Relaxed structures: H12CuSnN2O6

Biaxial strain was applied to H12CuSnN2O6 in the (100) plane. Positive strain is tensile. The atoms and the rest of the lattice relaxed, so that the only stress is the imposed one.

H12CuSnN2O6 (P-1), spin-polarized, relaxed in r2SCAN+D3(BJ) (VASP):
{"group": "P-1", "cell": {"a": 4.777, "b": 5.511, "c": 6.601, "alpha": 108.18, "beta": 91.7, "gamma": 93.13}, "sites": [["Cu", "1b", 0, 0, 0.5], ["H", "2i", 0.1806, 0.4786, 0.6473], ["H", "2i", 0.2343, 0.6476, 0.1255], ["H", "2i", 0.2872, 0.3373, 0.4076], ["H", "2i", 0.4, 0.9842, 0.7504], ["H", "2i", 0.4286, 0.2956, 0.0498], ["H", "2i", 0.444, 0.2962, 0.6207], ["N", "2i", 0.2542, 0.3122, 0.5533], ["O", "2i", 0.213, 0.8919, 0.7161], ["O", "2i", 0.2488, 0.3335, 0.1167], ["O", "2i", 0.2861, 0.83, 0.1433], ["Sn", "1a", 0, 0, 0]]}

H12CuSnN2O6 (P-1), spin-polarized, relaxed in rev-vdW-DF2 (VASP):
{"group": "P-1", "cell": {"a": 4.823, "b": 5.547, "c": 6.752, "alpha": 109.0, "beta": 92.19, "gamma": 92.75}, "sites": [["Cu", "1b", 0, 0, 0.5], ["H", "2i", 0.1809, 0.4782, 0.6446], ["H", "2i", 0.2371, 0.6441, 0.1194], ["H", "2i", 0.2845, 0.3322, 0.4057], ["H", "2i", 0.3966, 0.9919, 0.7545], ["H", "2i", 0.4277, 0.2946, 0.0562], ["H", "2i", 0.4453, 0.2946, 0.6172], ["N", "2i", 0.2546, 0.3099, 0.5507], ["O", "2i", 0.21, 0.8965, 0.7166], ["O", "2i", 0.248, 0.3352, 0.124], ["O", "2i", 0.2951, 0.8245, 0.1303], ["Sn", "1a", 0, 0, 0]]}

H12CuSnN2O6 (P-1), -3% biaxial strain in the (100) plane, spin-polarized, relaxed in r2SCAN+D3(BJ) (VASP):
{"group": "P-1", "cell": {"a": 4.857, "b": 5.346, "c": 6.406, "alpha": 108.27, "beta": 91.36, "gamma": 93.34}, "sites": [["Cu", "1b", 0, 0, 0.5], ["H", "2i", 0.1979, 0.4908, 0.6521], ["H", "2i", 0.2406, 0.6469, 0.131], ["H", "2i", 0.2919, 0.3396, 0.4045], ["H", "2i", 0.3999, 0.9709, 0.7467], ["H", "2i", 0.429, 0.2933, 0.0404], ["H", "2i", 0.4446, 0.288, 0.6191], ["N", "2i", 0.259, 0.314, 0.5545], ["O", "2i", 0.2145, 0.8784, 0.7121], ["O", "2i", 0.2526, 0.3393, 0.1088], ["O", "2i", 0.2844, 0.8383, 0.1529], ["Sn", "1a", 0, 0, 0]]}

H12CuSnN2O6 (P-1), -3% biaxial strain in the (100) plane, spin-polarized, relaxed in rev-vdW-DF2 (VASP):
{"group": "P-1", "cell": {"a": 4.9, "b": 5.381, "c": 6.549, "alpha": 109.0, "beta": 91.88, "gamma": 92.84}, "sites": [["Cu", "1b", 0, 0, 0.5], ["H", "2i", 0.197, 0.4902, 0.649], ["H", "2i", 0.2435, 0.6432, 0.1256], ["H", "2i", 0.2899, 0.334, 0.4028], ["H", "2i", 0.3968, 0.9772, 0.7503], ["H", "2i", 0.4279, 0.2913, 0.0464], ["H", "2i", 0.4455, 0.2864, 0.6169], ["N", "2i", 0.2592, 0.3115, 0.5522], ["O", "2i", 0.2118, 0.8817, 0.7122], ["O", "2i", 0.2519, 0.3402, 0.1164], ["O", "2i", 0.2934, 0.8334, 0.141], ["Sn", "1a", 0, 0, 0]]}

H12CuSnN2O6 (P-1), -1.5% biaxial strain in the (100) plane, spin-polarized, relaxed in r2SCAN+D3(BJ) (VASP):
{"group": "P-1", "cell": {"a": 4.815, "b": 5.429, "c": 6.505, "alpha": 108.27, "beta": 91.49, "gamma": 93.26}, "sites": [["Cu", "1b", 0, 0, 0.5], ["H", "2i", 0.1894, 0.4851, 0.6496], ["H", "2i", 0.2372, 0.6473, 0.1285], ["H", "2i", 0.2898, 0.3385, 0.406], ["H", "2i", 0.4002, 0.9773, 0.7484], ["H", "2i", 0.429, 0.2947, 0.045], ["H", "2i", 0.4445, 0.2926, 0.6199], ["N", "2i", 0.2566, 0.3134, 0.5539], ["O", "2i", 0.2139, 0.8849, 0.714], ["O", "2i", 0.2508, 0.3366, 0.1128], ["O", "2i", 0.2848, 0.8342, 0.1484], ["Sn", "1a", 0, 0, 0]]}

H12CuSnN2O6 (P-1), -1.5% biaxial strain in the (100) plane, spin-polarized, relaxed in rev-vdW-DF2 (VASP):
{"group": "P-1", "cell": {"a": 4.86, "b": 5.464, "c": 6.65, "alpha": 109.0, "beta": 92.01, "gamma": 92.81}, "sites": [["Cu", "1b", 0, 0, 0.5], ["H", "2i", 0.1886, 0.4847, 0.6468], ["H", "2i", 0.2401, 0.6437, 0.1228], ["H", "2i", 0.2875, 0.3334, 0.4045], ["H", "2i", 0.3969, 0.984, 0.7521], ["H", "2i", 0.428, 0.2931, 0.0512], ["H", "2i", 0.4452, 0.2913, 0.6177], ["N", "2i", 0.2568, 0.3112, 0.5517], ["O", "2i", 0.211, 0.8886, 0.7143], ["O", "2i", 0.2501, 0.3378, 0.1202], ["O", "2i", 0.2939, 0.829, 0.1361], ["Sn", "1a", 0, 0, 0]]}

H12CuSnN2O6 (P-1), +1.5% biaxial strain in the (100) plane, spin-polarized, relaxed in r2SCAN+D3(BJ) (VASP):
{"group": "P-1", "cell": {"a": 4.745, "b": 5.594, "c": 6.703, "alpha": 108.27, "beta": 91.98, "gamma": 92.98}, "sites": [["Cu", "1b", 0, 0, 0.5], ["H", "2i", 0.1732, 0.4718, 0.6447], ["H", "2i", 0.2318, 0.6485, 0.1217], ["H", "2i", 0.2847, 0.3348, 0.4086], ["H", "2i", 0.3991, 0.9917, 0.753], ["H", "2i", 0.4279, 0.2963, 0.0549], ["H", "2i", 0.4441, 0.2985, 0.6205], ["N", "2i", 0.2524, 0.3102, 0.5523], ["O", "2i", 0.2114, 0.8996, 0.7183], ["O", "2i", 0.2466, 0.3306, 0.1207], ["O", "2i", 0.2882, 0.8261, 0.1373], ["Sn", "1a", 0, 0, 0]]}

H12CuSnN2O6 (P-1), +1.5% biaxial strain in the (100) plane, spin-polarized, relaxed in rev-vdW-DF2 (VASP):
{"group": "P-1", "cell": {"a": 4.787, "b": 5.63, "c": 6.853, "alpha": 109.0, "beta": 92.54, "gamma": 92.53}, "sites": [["Cu", "1b", 0, 0, 0.5], ["H", "2i", 0.1723, 0.4711, 0.6426], ["H", "2i", 0.2344, 0.6446, 0.1157], ["H", "2i", 0.2817, 0.3306, 0.4075], ["H", "2i", 0.3959, 0.9997, 0.7575], ["H", "2i", 0.4272, 0.2955, 0.0616], ["H", "2i", 0.4449, 0.2972, 0.618], ["N", "2i", 0.2522, 0.3082, 0.5503], ["O", "2i", 0.2088, 0.9044, 0.7194], ["O", "2i", 0.2459, 0.3319, 0.1282], ["O", "2i", 0.2972, 0.8199, 0.1244], ["Sn", "1a", 0, 0, 0]]}

H12CuSnN2O6 (P-1), +3% biaxial strain in the (100) plane, spin-polarized, relaxed in r2SCAN+D3(BJ) (VASP):
{"group": "P-1", "cell": {"a": 4.717, "b": 5.677, "c": 6.801, "alpha": 108.27, "beta": 92.36, "gamma": 92.79}, "sites": [["Cu", "1b", 0, 0, 0.5], ["H", "2i", 0.1664, 0.4646, 0.6419], ["H", "2i", 0.2296, 0.6495, 0.1176], ["H", "2i", 0.2819, 0.3319, 0.4094], ["H", "2i", 0.3976, 0.9995, 0.756], ["H", "2i", 0.4269, 0.2965, 0.0599], ["H", "2i", 0.444, 0.2997, 0.6202], ["N", "2i", 0.2506, 0.3078, 0.5511], ["O", "2i", 0.2095, 0.9076, 0.7208], ["O", "2i", 0.2443, 0.3271, 0.1245], ["O", "2i", 0.2908, 0.8224, 0.1312], ["Sn", "1a", 0, 0, 0]]}

H12CuSnN2O6 (P-1), +3% biaxial strain in the (100) plane, spin-polarized, relaxed in rev-vdW-DF2 (VASP):
{"group": "P-1", "cell": {"a": 4.76, "b": 5.713, "c": 6.954, "alpha": 109.0, "beta": 92.9, "gamma": 92.33}, "sites": [["Cu", "1b", 0, 0, 0.5], ["H", "2i", 0.1654, 0.4638, 0.6402], ["H", "2i", 0.2325, 0.6459, 0.1115], ["H", "2i", 0.2781, 0.3281, 0.4082], ["H", "2i", 0.3943, 0.0081, 0.7608], ["H", "2i", 0.4259, 0.2961, 0.0669], ["H", "2i", 0.4447, 0.2983, 0.617], ["N", "2i", 0.2501, 0.3058, 0.549], ["O", "2i", 0.2069, 0.913, 0.7221], ["O", "2i", 0.2432, 0.3286, 0.1318], ["O", "2i", 0.2999, 0.8161, 0.1181], ["Sn", "1a", 0, 0, 0]]}

H12CuSnN2O6 (P-1), +3% biaxial strain in the (100) plane, other dimensions held, spin-polarized, relaxed in r2SCAN+D3(BJ) (VASP):
{"group": "P-1", "cell": {"a": 4.778, "b": 5.677, "c": 6.802, "alpha": 108.27, "beta": 91.73, "gamma": 93.21}, "sites": [["Cu", "1b", 0, 0, 0.5], ["H", "2i", 0.1668, 0.465, 0.6412], ["H", "2i", 0.2301, 0.6523, 0.1171], ["H", "2i", 0.2788, 0.3322, 0.4073], ["H", "2i", 0.3951, 0.9976, 0.7543], ["H", "2i", 0.4242, 0.2954, 0.0588], ["H", "2i", 0.4398, 0.2996, 0.6163], ["N", "2i", 0.2486, 0.308, 0.5493], ["O", "2i", 0.2081, 0.9079, 0.7196], ["O", "2i", 0.2429, 0.3274, 0.1224], ["O", "2i", 0.2892, 0.8257, 0.1303], ["Sn", "1a", 0, 0, 0]]}

H12CuSnN2O6 (P-1), +3% biaxial strain in the (100) plane, other dimensions held, spin-polarized, relaxed in rev-vdW-DF2 (VASP):
{"group": "P-1", "cell": {"a": 4.824, "b": 5.713, "c": 6.954, "alpha": 109.0, "beta": 92.26, "gamma": 92.82}, "sites": [["Cu", "1b", 0, 0, 0.5], ["H", "2i", 0.1653, 0.4644, 0.6396], ["H", "2i", 0.233, 0.6491, 0.1108], ["H", "2i", 0.2745, 0.3291, 0.4062], ["H", "2i", 0.3918, 0.0064, 0.759], ["H", "2i", 0.423, 0.2952, 0.066], ["H", "2i", 0.4401, 0.299, 0.6132], ["N", "2i", 0.2477, 0.3066, 0.5473], ["O", "2i", 0.2054, 0.9135, 0.7208], ["O", "2i", 0.2414, 0.3293, 0.1296], ["O", "2i", 0.2983, 0.8199, 0.1172], ["Sn", "1a", 0, 0, 0]]}
